Relaxed structures: La4Zr3O12

In La4Zr3O12, one O atom in 24 (4-fold site) was replaced by N or Cl. All runs used one cell of 38 atoms, in which the atoms and the lattice relaxed.

La4Zr3O12 (R-3), relaxed in r2SCAN:
{"group": "R-3", "cell": {"a": 5.837, "c": 26.698}, "sites": [["La", "6c", 0, 0, 0.1392], ["La", "6c", 0, 0, 0.2826], ["O", "18f", 0.0038, 0.4176, 0.2913], ["O", "18f", 0.0191, 0.6023, 0.8769], ["Zr", "3a", 0, 0, 0], ["Zr", "6c", 0, 0, 0.4243]]}

N substituting for O (4-fold site) in La4Zr3O12 (R-3), 1 in 24, spin-polarized, relaxed in r2SCAN:
38
Lattice="-2.9417 5.0745 0.0005 2.9107 5.0566 0.0251 -3.0066 1.6524 -17.8165" pbc="T T T"
Zr -5.91 6.74 -17.799
O -4.681 5.459 -16.67
O -1.802 6.308 -16.683
O -2.492 3.353 -16.635
La -3.006 8.425 -16.428
Zr -2.991 5.049 -15.37
O -1.172 4.633 -14.505
O -3.537 6.835 -14.509
O -1.356 8.749 -14.482
La -0.069 6.738 -14.073
La -3.003 8.427 -12.616
O -2.445 3.265 -12.192
O -1.729 6.412 -12.178
O -1.905 10.539 -12.168
Zr -3.002 5.046 -11.339
La -0.083 6.724 -10.25
O -1.318 4.63 -10.019
O -3.503 6.699 -10.008
O -1.298 8.831 -10.021
Zr -0.082 3.345 -8.904
O -1.82 2.93 -7.792
O 0.411 5.058 -7.793
O -1.8 7.151 -7.757
La -3.015 5.046 -7.576
Zr -0.091 6.71 -6.468
O -1.368 5.328 -5.656
O -1.189 1.219 -5.65
O -0.638 8.469 -5.564
La -0.093 3.34 -5.212
La -2.977 5.016 -3.76
O -1.65 3.063 -3.299
O 0.531 4.969 -3.258
N -1.824 7.169 -3.334
Zr 0.045 6.746 -2.378
La 0.044 3.414 -1.361
O -1.154 5.548 -1.064
O 1.765 6.357 -1.107
O -0.466 8.442 -1.072

N substituting for O (4-fold site) in La4Zr3O12 (R-3), 1 in 24, spin-polarized, relaxed in PBEsol:
38
Lattice="-2.9241 5.0424 -0.0023 2.8964 5.0264 0.0225 -2.991 1.6503 -17.6002" pbc="T T T"
Zr -5.88 6.696 -17.59
O -4.651 5.429 -16.464
O -1.797 6.284 -16.475
O -2.471 3.332 -16.429
La -2.987 8.383 -16.228
Zr -2.972 5.025 -15.177
O -1.151 4.608 -14.326
O -3.517 6.81 -14.324
O -1.354 8.697 -14.303
La -0.065 6.706 -13.916
La -2.984 8.383 -12.459
O -2.427 3.241 -12.051
O -1.711 6.386 -12.037
O -1.904 10.488 -12.029
Zr -2.986 5.021 -11.212
La -0.082 6.689 -10.131
O -1.317 4.616 -9.895
O -3.489 6.655 -9.881
O -1.294 8.775 -9.913
Zr -0.085 3.333 -8.792
O -1.819 2.923 -7.686
O 0.413 5.042 -7.693
O -1.795 7.121 -7.642
La -2.998 5.027 -7.479
Zr -0.088 6.676 -6.369
O -1.17 1.214 -5.57
O -1.372 5.291 -5.588
O -0.63 8.44 -5.477
La -0.086 3.328 -5.163
La -2.946 5.005 -3.699
O -1.63 3.058 -3.265
N -1.807 7.143 -3.316
O 0.535 4.922 -3.246
Zr 0.041 6.705 -2.376
La 0.046 3.378 -1.371
O -1.165 5.491 -1.098
O 1.762 6.304 -1.118
O -0.467 8.353 -1.045

Cl substituting for O (4-fold site) in La4Zr3O12 (R-3), 1 in 24, spin-polarized, relaxed in r2SCAN:
38
Lattice="-2.9567 5.0833 0.0278 2.9399 5.0737 0.1745 -3.3996 1.3406 -18.3904" pbc="T T T"
Zr -6.06 6.645 -18.221
O -4.863 5.287 -17.097
O -1.997 6.058 -17.073
O -2.726 3.159 -16.916
La -3.205 8.269 -16.705
Zr -3.225 4.866 -15.678
O -3.778 6.666 -14.856
O -1.398 4.486 -14.813
O -1.601 8.581 -14.71
La -0.29 6.575 -14.333
La -3.282 8.241 -12.912
O -2.726 3.047 -12.573
O -2.007 6.227 -12.473
O -2.176 10.338 -12.395
Zr -3.295 4.823 -11.688
La -0.372 6.483 -10.555
O -1.637 4.396 -10.357
O -3.845 6.425 -10.321
O -1.531 8.615 -10.224
Zr -0.387 3.085 -9.281
O -2.104 2.684 -8.083
O 0.067 4.795 -8.089
O -2.15 6.852 -8.066
La -3.395 4.76 -8.043
Zr -0.456 6.427 -6.79
La -0.539 2.99 -5.867
O -1.713 5.046 -5.931
O 1.347 5.947 -5.866
O -1.068 8.212 -5.925
La -0.472 9.648 -4.071
O -1.843 2.914 -3.757
Cl -1.95 7.036 -3.232
O 0.716 5.073 -2.683
Zr 0.459 6.924 -1.981
O -0.168 8.777 -0.979
O -0.981 1.667 -0.803
La 0.326 3.723 -0.756
O -0.813 5.916 -0.579

Cl substituting for O (4-fold site) in La4Zr3O12 (R-3), 1 in 24, spin-polarized, relaxed in PBEsol:
38
Lattice="-2.935 5.0523 0.0292 2.9209 5.0443 0.1715 -3.3665 1.3309 -18.2021" pbc="T T T"
Zr -6.014 6.602 -18.034
O -4.826 5.248 -16.92
O -1.976 6.016 -16.898
O -2.7 3.132 -16.73
La -3.177 8.212 -16.529
Zr -3.197 4.83 -15.507
O -1.369 4.454 -14.657
O -3.747 6.636 -14.699
O -1.597 8.519 -14.558
La -0.281 6.535 -14.205
La -3.253 8.19 -12.784
O -2.702 3.015 -12.459
O -1.976 6.194 -12.355
O -2.161 10.28 -12.28
Zr -3.263 4.793 -11.586
La -0.359 6.441 -10.468
O -1.603 4.36 -10.274
O -3.806 6.387 -10.22
O -1.511 8.557 -10.128
Zr -0.373 3.069 -9.189
O -2.067 2.679 -7.979
O 0.072 4.772 -8.007
O -2.138 6.821 -7.959
La -3.364 4.736 -7.939
Zr -0.44 6.392 -6.7
O -1.693 5.01 -5.856
O -1.05 8.178 -5.852
La -0.523 2.97 -5.799
O 1.363 5.901 -5.803
La -0.457 9.596 -4.009
O -1.827 2.881 -3.743
Cl -1.942 7.01 -3.196
O 0.691 5.03 -2.661
Zr 0.448 6.883 -1.967
O -0.174 8.734 -0.995
O -0.977 1.661 -0.792
La 0.321 3.701 -0.743
O -0.806 5.882 -0.565
